V2CdCl6 (C2/m)

The starting structure is a calculated one from the Alexandria database (agm005812133).

Structure relaxed by r2SCAN+rVV10 in our DFT code. Also run on that structure: the hybrid HSE06 (our DFT code) and the hybrid HISS (our DFT code). Relaxed separately: rVV10 (our DFT code).

Computing times, on virtual CPUs of a shared AMD EPYC server
Method | k-points | One run
r2SCAN+rVV10 (our DFT code) | 7×7×3 | 54 s on 2 CPUs
r2SCAN+rVV10 (VASP) | 7×7×3 | not given
rVV10 (our DFT code) | 7×7×3 | 79 s on 1 CPU
r2SCAN (our DFT code) | 7×7×3 | 54 s on 1 CPU
HISS (our DFT code) | 4×4×2 | 93 s on 2 CPUs
HSE06 (our DFT code) | 4×4×2 | 90 s on 2 CPUs
PBEsol+DMFT (w2dynamics) | 10×10×4 | not given
One run is the wall time to compute the 9-atom cell from scratch, at fixed geometry with those k-points, plus any analysis of its bands, orbitals and charges, which differs between methods. Semilocal runs correct the energies, forces and stresses of HISS (our DFT code) and HSE06 (our DFT code) for a coarse k-mesh, and a single run's time leaves them out. DMFT's k-points and times are for primitive cells, which can have fewer atoms, and one run covers its bands and all the iterations of its loop.

HISS is a doubly range-separated hybrid on PBE, with exact exchange only at middle range. The HSE06 k-mesh is coarse, which can put its gap about 0.05 eV off. Bulk V2CdCl6 was computed with parallel spins. At its relaxed geometry under rVV10, the lower of two antiparallel starts ends about 30 meV per magnetic atom lower, so the moment, gap and stability given are not the ground state's.

data_V2CdCl6
_symmetry_space_group_name_H-M 'C2/m'
_symmetry_Int_Tables_number 12
_cell_length_a 13.196
_cell_length_b 3.678
_cell_length_c 8.619
_cell_angle_alpha 90
_cell_angle_beta 102.84
_cell_angle_gamma 90
loop_
_atom_site_label
_atom_site_fract_x
_atom_site_fract_y
_atom_site_fract_z
Cl1 0.0378 0 0.3142
Cl2 0.2994 0 0.3674
Cl3 0.6443 0 0.0428
V1 0.3319 0 0.663
Cd1 0 0 0

V has 6 Cl at 2.48 to 2.50 Å; Cd has 6 Cl at 2.61 to 2.64 Å.

At 0 K, rVV10 finds no imaginary vibration at the zone centre.

Property | r2SCAN+rVV10 | HSE06 | rVV10 | HISS
Band gap (eV) | 2.00 | 3.33 | 0.79 | 4.41
Formation energy (eV/atom) | −1.641 | n/a | −1.329 | n/a
Spin moment per atom (μB) | 0.67 | 0.67 | 0.67 | 0.67
Volume per atom (Å³) | 22.66 | n/a | 22.96 | n/a
Bulk modulus (GPa) | n/a | n/a | 27 | n/a
Harmonic-mean electron mass (m_e) | 0.584 | 0.544 | 0.541 | 0.524

In r2SCAN+rVV10 the valence edge is mainly V d. Dynamical mean-field theory (PBEsol+DMFT in w2dynamics; U = 5.8 eV and J = 0.64 eV on V d; a static U of 4 eV on Cl p) describes the paramagnet at 600 K. Such results depend on U and J, and a gap is typically 0.6 eV off. The paramagnet is an insulator, whose states are 89% V d just below the gap and 60% just above. It has a gap of about 3.0 eV and unscreened d moments of up to 3.0 μB.